Relaxed structures: AgBiPCl

Biaxial strain was applied to a sheet of AgBiPCl in its plane. Positive strain is tensile. Only the atoms relaxed in the strained cells.

A sheet of AgBiPCl, relaxed in r2SCAN (VASP):
4
Lattice="3.8786 0 0 -1.9393 3.3589 0 0 0 17.5489" pbc="T T F"
Cl 0 2.239 6.609
Ag 1.939 1.12 7.827
P 0 0 9.559
Bi 0 2.239 11.083

A sheet of AgBiPCl, relaxed in PBEsol (GPAW):
4
Lattice="3.7698 0 0 -1.8849 3.2648 0 0 0 17.5489" pbc="T T F"
Cl 0 2.177 6.595
Ag 1.885 1.088 7.892
P 0 0 9.49
Bi 0 2.177 11.101

A sheet of AgBiPCl, relaxed in LDA (VASP):
4
Lattice="3.7359 0 0 -1.868 3.2354 0 0 0 17.5489" pbc="T T F"
Cl 0 2.157 6.623
Ag 1.868 1.078 7.899
P 0 0 9.471
Bi 0 2.157 11.086

A sheet of AgBiPCl, relaxed in rSCAN (VASP):
4
Lattice="3.8818 0 0 -1.9409 3.3618 0 0 0 17.5489" pbc="T T F"
Cl 0 2.241 6.615
Ag 1.941 1.121 7.822
P 0 0 9.559
Bi 0 2.241 11.082

A sheet of AgBiPCl, -1% biaxial strain in its plane, relaxed in r2SCAN (VASP):
4
Lattice="3.8404 0 0 -1.9202 3.3259 0 0 0 17.5489" pbc="T T F"
Cl 0 2.217 6.578
Ag 1.92 1.109 7.834
P 0 0 9.563
Bi 0 2.217 11.103

A sheet of AgBiPCl, -1% biaxial strain in its plane, relaxed in PBEsol (GPAW):
4
Lattice="3.7322 0 0 -1.8661 3.2322 0 0 0 17.5489" pbc="T T F"
Cl 0 2.155 6.562
Ag 1.866 1.077 7.894
P 0 0 9.498
Bi 0 2.155 11.124

A sheet of AgBiPCl, -1% biaxial strain in its plane, relaxed in rSCAN (VASP):
4
Lattice="3.843 0 0 -1.9215 3.3281 0 0 0 17.5489" pbc="T T F"
Cl 0 2.219 6.584
Ag 1.921 1.109 7.831
P 0 0 9.562
Bi 0 2.219 11.101

A sheet of AgBiPCl, -1% biaxial strain in its plane, relaxed in LDA (SIESTA):
4
Lattice="3.7265 0 0 -1.8633 3.2273 0 0 0 17.5489" pbc="T T F"
Cl 0 2.152 6.583
Ag 1.863 1.076 7.898
P 0 0 9.477
Bi 0 2.152 11.119

A sheet of AgBiPCl, +1% biaxial strain in its plane, relaxed in r2SCAN (VASP):
4
Lattice="3.918 0 0 -1.959 3.3931 0 0 0 17.5489" pbc="T T F"
Cl 0 2.262 6.643
Ag 1.959 1.131 7.82
P 0 0 9.554
Bi 0 2.262 11.062

A sheet of AgBiPCl, +1% biaxial strain in its plane, relaxed in PBEsol (GPAW):
4
Lattice="3.8076 0 0 -1.9038 3.2975 0 0 0 17.5489" pbc="T T F"
Cl 0 2.198 6.629
Ag 1.904 1.099 7.884
P 0 0 9.497
Bi 0 2.198 11.068

A sheet of AgBiPCl, +1% biaxial strain in its plane, relaxed in rSCAN (VASP):
4
Lattice="3.9206 0 0 -1.9603 3.3953 0 0 0 17.5489" pbc="T T F"
Cl 0 2.264 6.648
Ag 1.96 1.132 7.813
P 0 0 9.556
Bi 0 2.264 11.062

A sheet of AgBiPCl, +1% biaxial strain in its plane, relaxed in LDA (SIESTA):
4
Lattice="3.8018 0 0 -1.9009 3.2925 0 0 0 17.5489" pbc="T T F"
Cl 0 2.195 6.649
Ag 1.901 1.097 7.894
P 0 0 9.462
Bi 0 2.195 11.074

A sheet of AgBiPCl, +2% biaxial strain in its plane, relaxed in r2SCAN (VASP):
4
Lattice="3.9568 0 0 -1.9784 3.4267 0 0 0 17.5489" pbc="T T F"
Cl 0 2.284 6.674
Ag 1.978 1.142 7.807
P 0 0 9.554
Bi 0 2.284 11.044

A sheet of AgBiPCl, +2% biaxial strain in its plane, relaxed in PBEsol (GPAW):
4
Lattice="3.8453 0 0 -1.9226 3.3301 0 0 0 17.5489" pbc="T T F"
Cl 0 2.22 6.663
Ag 1.923 1.11 7.881
P 0 0 9.489
Bi 0 2.22 11.045

A sheet of AgBiPCl, +2% biaxial strain in its plane, relaxed in LDA (VASP):
4
Lattice="3.8107 0 0 -1.9053 3.3002 0 0 0 17.5489" pbc="T T F"
Cl 0 2.2 6.691
Ag 1.905 1.1 7.888
P 0 0 9.47
Bi 0 2.2 11.029

A sheet of AgBiPCl, +2% biaxial strain in its plane, relaxed in rSCAN (VASP):
4
Lattice="3.9594 0 0 -1.9797 3.4289 0 0 0 17.5489" pbc="T T F"
Cl 0 2.286 6.68
Ag 1.98 1.143 7.802
P 0 0 9.554
Bi 0 2.286 11.043
